Relaxed structures from a DFT study of Sb on Hf's site in HfZrO4 (Cmmm)

They can include metastable forms and reference structures, such as a clean host or a free molecule. Learned potentials proposed many of the starting structures, and made any amorphous part.

A periodic cell (Hf11O48SbZr12, charge +1), relaxed in DD-RSH-CAM:
72
Lattice="6.855 -6.8707 0 -6.855 -6.8707 0 0 0 -9.7154" pbc="T T T"
O 0 -12.461 -8.202
O 0.001 -1.283 -8.204
Zr 0.001 -10.291 -8.107
O -3.43 -8.976 -8.098
O 3.432 -8.976 -8.098
O 0.001 -8.2 -8.099
Zr -3.432 -6.872 -8.084
Zr 3.433 -6.872 -8.082
O 0.001 -5.544 -8.099
O -3.43 -4.768 -8.098
O 3.432 -4.768 -8.098
Zr 0.001 -3.45 -8.109
O -1.321 -10.335 -6.485
O 1.323 -10.335 -6.485
Hf -6.854 -6.869 -6.463
O -4.77 -6.872 -6.479
O -2.106 -6.872 -6.486
Hf 0 -6.871 -6.479
O 2.107 -6.872 -6.485
O 4.772 -6.872 -6.479
Hf -3.427 -3.438 -6.478
O -1.321 -3.409 -6.485
O 1.323 -3.41 -6.485
Hf 3.429 -3.437 -6.478
O 0.001 -12.433 -4.857
Zr 0.001 -10.3 -4.857
O -3.415 -8.978 -4.858
O 3.416 -8.978 -4.858
O 0.001 -8.2 -4.859
Zr -3.431 -6.872 -4.858
Zr 3.432 -6.872 -4.857
O 0.001 -5.544 -4.858
O -3.414 -4.766 -4.858
O 3.416 -4.766 -4.858
Zr 0.001 -3.443 -4.857
O 0.001 -1.311 -4.857
O -1.322 -10.334 -3.232
O 1.323 -10.334 -3.232
O -4.77 -6.872 -3.237
O -2.106 -6.872 -3.23
Hf 0.001 -6.873 -3.239
O 2.107 -6.872 -3.23
O 4.772 -6.873 -3.238
Hf -3.427 -3.437 -3.237
O -1.322 -3.41 -3.231
O 1.323 -3.41 -3.231
Hf 3.429 -3.437 -3.237
Hf 0.001 -0.002 -3.248
Zr 0.001 -10.292 -1.609
O -3.43 -8.975 -1.618
O 3.432 -8.976 -1.618
O 0.001 -8.199 -1.617
Zr -3.433 -6.872 -1.632
Zr 3.436 -6.872 -1.632
O 0.001 -5.546 -1.617
O -3.429 -4.769 -1.619
O 3.432 -4.769 -1.618
Zr 0.001 -3.454 -1.608
O 0 -12.458 -1.515
O 0.001 -1.286 -1.514
O -1.327 -10.297 0
O 1.328 -10.297 0
O -4.858 -6.872 0.001
O -2.125 -6.872 -0.001
Hf 0.001 -6.871 0.001
O 2.127 -6.872 -0.001
O 4.859 -6.873 0.001
Hf -3.428 -3.438 -0.001
O -1.328 -3.447 -0.001
O 1.329 -3.447 -0.001
Hf 3.428 -3.437 -0.001
Sb 0.001 0 -0.004

A periodic cell (Hf11O48SbZr12, net moment 1 μB), relaxed in DD-RSH-CAM:
72
Lattice="6.855 -6.8707 0 -6.855 -6.8707 0 0 0 -9.7154" pbc="T T T"
O 0.001 -12.405 -8.078
Zr 0.001 -10.3 -8.099
O -3.423 -8.98 -8.096
O 3.424 -8.98 -8.096
O 0.001 -8.197 -8.096
Zr -3.42 -6.872 -8.095
Zr 3.42 -6.872 -8.094
O 0.001 -5.547 -8.096
O -3.423 -4.765 -8.096
O 3.424 -4.765 -8.096
Zr 0.001 -3.443 -8.099
O 0.002 -1.339 -8.078
O -1.328 -10.303 -6.477
O 1.33 -10.303 -6.476
O -4.752 -6.872 -6.479
O -2.096 -6.872 -6.476
Hf 0.001 -6.872 -6.476
O 2.098 -6.872 -6.475
O 4.754 -6.872 -6.48
Hf -3.427 -3.437 -6.479
O -1.328 -3.441 -6.477
O 1.33 -3.441 -6.476
Hf 3.428 -3.437 -6.479
Hf 0.001 -0.001 -6.476
O 0.001 -12.419 -4.858
Zr 0.001 -10.304 -4.858
O -3.432 -8.98 -4.858
O 3.434 -8.98 -4.858
O 0.001 -8.199 -4.858
Zr -3.428 -6.872 -4.858
Zr 3.43 -6.872 -4.858
O 0.001 -5.545 -4.858
O -3.432 -4.764 -4.858
O 3.434 -4.764 -4.858
Zr 0.001 -3.439 -4.858
O 0.001 -1.325 -4.858
O -1.328 -10.303 -3.24
O 1.33 -10.303 -3.24
O -4.752 -6.872 -3.236
O -2.096 -6.872 -3.241
Hf 0.001 -6.872 -3.24
O 2.098 -6.872 -3.241
O 4.754 -6.872 -3.237
Hf -3.426 -3.437 -3.238
O -1.328 -3.441 -3.24
O 1.33 -3.441 -3.239
Hf 3.428 -3.437 -3.238
Hf 0.001 -0.002 -3.24
O 0 -12.406 -1.639
Zr 0.001 -10.301 -1.616
O -3.422 -8.98 -1.62
O 3.424 -8.98 -1.62
O 0.001 -8.197 -1.62
Zr -3.419 -6.872 -1.621
Zr 3.421 -6.872 -1.621
O 0 -5.547 -1.62
O -3.422 -4.765 -1.62
O 3.424 -4.764 -1.62
Zr 0.001 -3.443 -1.616
O 0 -1.338 -1.638
O -1.329 -10.31 0
O 1.331 -10.31 0
O -4.748 -6.872 -0.001
O -2.093 -6.872 0
Hf 0.001 -6.872 0
O 2.094 -6.872 0
O 4.75 -6.872 0
Hf -3.427 -3.437 0
O -1.329 -3.434 0
O 1.331 -3.435 -0.001
Hf 3.428 -3.437 0
Sb 0.001 -0.001 0

A periodic cell (Hf11O48SbZr12, charge -1), relaxed in DD-RSH-CAM:
72
Lattice="6.855 -6.8707 0 -6.855 -6.8707 0 0 0 -9.7154" pbc="T T T"
Zr 0.01 -10.31 -8.086
O -3.406 -8.982 -8.095
O 3.43 -8.982 -8.095
O 0.013 -8.197 -8.092
Zr -3.398 -6.87 -8.1
Zr 3.417 -6.87 -8.097
O 0.012 -5.552 -8.095
O -3.401 -4.758 -8.096
O 3.426 -4.758 -8.096
Zr 0.01 -3.437 -8.084
O 0.002 -12.354 -7.965
O 0.001 -1.407 -7.929
Hf -3.419 -10.305 -6.475
O -1.327 -10.268 -6.466
O 1.348 -10.272 -6.469
Hf -6.843 -6.872 -6.476
O -4.729 -6.867 -6.482
O -2.074 -6.871 -6.459
Hf 0.009 -6.871 -6.471
O 2.099 -6.871 -6.464
O 4.747 -6.867 -6.478
O -1.328 -3.486 -6.462
O 1.35 -3.482 -6.465
Hf -3.415 -3.438 -6.475
O 0.009 -12.401 -4.858
Zr 0.013 -10.312 -4.858
O -3.443 -8.979 -4.858
O 3.46 -8.979 -4.858
O 0.015 -8.198 -4.858
Zr -3.423 -6.87 -4.859
Zr 3.443 -6.87 -4.858
O 0.015 -5.549 -4.858
O -3.444 -4.763 -4.858
O 3.462 -4.762 -4.858
Zr 0.013 -3.432 -4.858
O 0.01 -1.341 -4.858
O -1.326 -10.269 -3.25
O -2.075 -6.871 -3.258
O 2.098 -6.871 -3.251
O -1.328 -3.485 -3.254
O 1.35 -3.482 -3.25
Hf -3.418 -10.306 -3.241
O 1.348 -10.272 -3.247
Hf -6.843 -6.872 -3.242
O -4.728 -6.867 -3.234
Hf 0.009 -6.871 -3.245
O 4.748 -6.867 -3.238
Hf -3.415 -3.437 -3.241
O 0 -12.355 -1.75
O -0.001 -1.405 -1.785
Zr 0.01 -10.31 -1.63
O -3.406 -8.982 -1.621
O 3.431 -8.982 -1.621
O 0.012 -8.198 -1.624
Zr -3.396 -6.87 -1.615
Zr 3.418 -6.869 -1.621
O 0.011 -5.553 -1.621
O -3.401 -4.757 -1.62
O 3.427 -4.758 -1.62
Zr 0.01 -3.437 -1.632
Hf -3.418 -10.305 0
O -1.319 -10.315 0
O 1.34 -10.317 -0.001
O -4.621 -6.859 -0.001
O -2.049 -6.877 0
Hf 0.014 -6.876 0
O 2.079 -6.876 -0.001
O 4.662 -6.86 -0.001
Sb 6.848 -6.875 -0.002
Hf -3.416 -3.435 0
O -1.317 -3.424 0
O 1.338 -3.423 0
